Relaxed structures: IrPt3

Shear strain was applied to IrPt3 between [100] and [001]. The strain is the decrease of the right angle between them, in hundredths of a radian. Indices refer to the conventional cell of the ordered crystal (P4/mmm). On the cubic axes of the simpler crystal in which Ir and Pt aren't told apart, [001] is of the type <100> and [100] is of the type <110>. Only the atoms relaxed in the strained cells.

IrPt3 (P4/mmm), +1.2% shear strain between [100] and [001], relaxed in PBE (VASP):
{"group": "P2/m", "cell": {"a": 2.793, "b": 2.793, "c": 7.87, "beta": 90.69}, "sites": [["Ir", "1c", 0, 0, 0.5], ["Pt", "1a", 0, 0, 0], ["Pt", "2n", 0.4968, 0.5, 0.2582]]}

IrPt3 (P4/mmm), +2.4% shear strain between [100] and [001], relaxed in PBE (VASP):
{"group": "P2/m", "cell": {"a": 2.793, "b": 2.793, "c": 7.87, "beta": 91.38}, "sites": [["Ir", "1c", 0, 0, 0.5], ["Pt", "1a", 0, 0, 0], ["Pt", "2n", 0.4936, 0.5, 0.2583]]}

IrPt3 (P4/mmm), +3.6% shear strain between [100] and [001], relaxed in PBE (VASP):
{"group": "P2/m", "cell": {"a": 2.794, "b": 2.793, "c": 7.871, "beta": 92.06}, "sites": [["Ir", "1c", 0, 0, 0.5], ["Pt", "1a", 0, 0, 0], ["Pt", "2n", 0.4902, 0.5, 0.2584]]}
